CsLiCdF6 (P312)

CsLiCdF6 was built from CsLiHgF6 (P312) by replacing Hg by Cd.

Method
We optimised the atoms and lattice with plane-wave r2SCAN in our DFT code, keeping the symmetry. For comparison we relaxed it with the hybrid HSE06 (our DFT code), PBEsol (our DFT code) and the machine-learned potential PET-MAD-S 1.6.

Computing times, on virtual CPUs of a shared AMD EPYC server
Method | k-points | One run
r2SCAN (our DFT code) | 7×7×5 | 58 s on 1 CPU
PBEsol (our DFT code) | 7×7×5 | 29 s on 1 CPU
MS0 (VASP) | 7×7×5 | not given
r2SCAN+D3(BJ)-ATM (our DFT code) | 7×7×5 | 30 s on 1 CPU
HSE06 (our DFT code) | 7×7×5 | 46 s on 6 CPUs
PET-MAD-S 1.6 | n/a | under 1 s on 1 CPU
One run is the wall time to compute the 9-atom cell from scratch, at fixed geometry with those k-points, plus any analysis of its bands, orbitals and charges, which differs between methods.

HSE06 tends to make a metal's bands too wide and its moments too large, so a GGA is often nearer to measurement. The density of states is a broadened average over interpolated bands, and can be 20% or more from the value at the Fermi level itself.

Structure
The crystal is trigonal (P312). Its primitive cell in extended XYZ format, in Å:
9
Lattice="5.3709 0 0 -2.6855 4.6514 0 0 0 6.5477" pbc="T T T"
Li 0 3.101 3.274
F -1.002 1.812 4.438
F 1.618 2.877 4.438
F -0.615 4.614 4.438
F 0.615 4.614 2.109
F 1.002 1.812 2.109
F -1.618 2.877 2.109
Cs 0 0 0
Cd 2.685 1.55 3.274

Properties
Property | r2SCAN | HSE06 | PBEsol | PET-MAD-S 1.6
Formation energy (eV/atom) | −2.072 | −1.803 | −1.917 | −2.117
Volume per atom (Å³) | 18.18 | 18.68 | 18.00 | 18.23
Bulk modulus (GPa) | n/a | n/a | 23 | 24
Density of states at E_F (states/eV per atom) | 1.08 | 0.85 | 1.10 | n/a
Shear modulus (GPa) | n/a | n/a | 8 | 10
Debye temperature from elasticity (K) | n/a | n/a | 185 | 211

It has no band gap in r2SCAN, and the states at the Fermi level are mainly F p. It has none in HSE06 either. Local-orbital LDA in the program SIESTA disagrees on the volume per atom, giving 16.42 Å³.

Stability
At 0 K, r2SCAN finds no imaginary vibration at the zone centre, though HSE06 finds it unstable, with imaginary vibration at the zone centre (down to 344i cm⁻¹).